Relaxed structures: TaS2

In a sheet of TaS2, a fraction x of the S atoms was replaced by Se. Every composition used one cell of 9 atoms with 6 of these sites, and the atoms and the in-plane lattice relaxed.

A sheet of Ta3SeS5, relaxed in PBE (Quantum ESPRESSO):
9
Lattice="0 5.8202 0 -5.0404 -2.9101 0 0 0 16.1643" pbc="T T F"
S -1.68 -0.97 6.494
S -3.36 1.94 6.494
S 0 1.94 6.547
Ta -3.343 0.01 8.058
Ta -1.697 2.92 8.058
Ta 0 5.801 8.058
S -1.68 -0.97 9.614
S -3.36 1.94 9.614
Se 0 1.94 9.801

A sheet of TaSeS, relaxed in PBE (Quantum ESPRESSO):
9
Lattice="0 5.8884 0 -5.0995 -2.9442 0 0 0 16.2235" pbc="T T F"
Se -1.7 -0.981 6.342
S -3.4 1.963 6.583
S 0 1.963 6.583
Ta -5.099 -2.944 8.087
Ta -3.401 0.001 8.087
Ta -1.7 2.943 8.087
S -1.7 -0.981 9.584
Se -3.4 1.963 9.826
Se 0 1.963 9.826

A sheet of Ta3Se5S, relaxed in PBE (Quantum ESPRESSO):
9
Lattice="0 5.9699 0 -5.17 -2.9849 0 0 0 16.2827" pbc="T T F"
Se -3.447 1.99 6.431
Se 0 1.99 6.431
S -1.723 -0.995 6.621
Ta -3.427 -0.011 8.117
Ta -0.02 -0.011 8.117
Ta -1.723 3.008 8.117
Se -1.723 -0.995 9.85
Se -3.447 1.99 9.795
Se 0 1.99 9.795
